Computed properties of Fe5Ga2Al (I4/mmm)

The starting structure is a calculated one from the Alexandria database (agm005873876).

How was it computed?
The geometry is from PBEsol (VASP, 450 eV cutoff) under symmetry constraints. Values from r2SCAN (GPAW) and rMS-RPBEl (VASP) follow a separate relaxation.

Computing times, on virtual CPUs of a shared Intel Xeon server
Method | k-points | One run
PBEsol (VASP) | 10×10×10 | not given
r2SCAN (GPAW) | 10×10×10 | 20 min on 8 CPUs
rMS-RPBEl (VASP) | 10×10×10 | not given
One run is the wall time to compute the 8-atom cell from scratch, at fixed geometry with those k-points, plus any analysis of its bands, orbitals and charges, which differs between methods.

rMS-RPBEl is a regularised meta-GGA “made simple”, meant for molecules on metals. The density of states is a broadened average over interpolated bands, and can be 20% or more from the value at the Fermi level itself. The spins were started parallel.

Where are the atoms?
data_Fe5Ga2Al
_symmetry_space_group_name_H-M 'I4/mmm'
_symmetry_Int_Tables_number 139
_cell_length_a 4.07
_cell_length_b 4.07
_cell_length_c 11.097
_cell_angle_alpha 90
_cell_angle_beta 90
_cell_angle_gamma 90
loop_
_atom_site_label
_atom_site_fract_x
_atom_site_fract_y
_atom_site_fract_z
Al1 0 0 0.5
Fe1 0 0 0
Fe2 0 0.5 0.1248
Ga1 0 0 0.2468

What does the calculation predict?
Method | Formation energy (eV/atom) | Spin moment per atom (μB) | Volume per atom (Å³) | Density of states at E_F (states/eV per atom)
PBEsol | −0.167 | 0.93 | 11.49 | 1.15
r2SCAN | n/a | 1.54 | n/a | 0.54
rMS-RPBEl | n/a | 1.38 | n/a | 0.69

It has no band gap in PBEsol, and the states at the Fermi level are mainly Fe d.